Relaxed structures: La2Ag4ZnGa

In La2Ag4ZnGa, every Ga atom was replaced by Al or Pb. Each began in the structure of La2Ag4ZnGa, and the atoms and the lattice relaxed within its symmetry.

La2Ag4ZnPb (R-3m), held on the lattice of La2Ag4ZnGa, relaxed in LDA (VASP):
{"group": "R-3m", "cell": {"a": 4.994, "c": 22.917}, "sites": [["Ag", "6c", 0, 0, 0.1283], ["Ag", "6c", 0, 0, 0.3869], ["La", "6c", 0, 0, 0.2537], ["Pb", "3a", 0, 0, 0], ["Zn", "3b", 0, 0, 0.5]]}
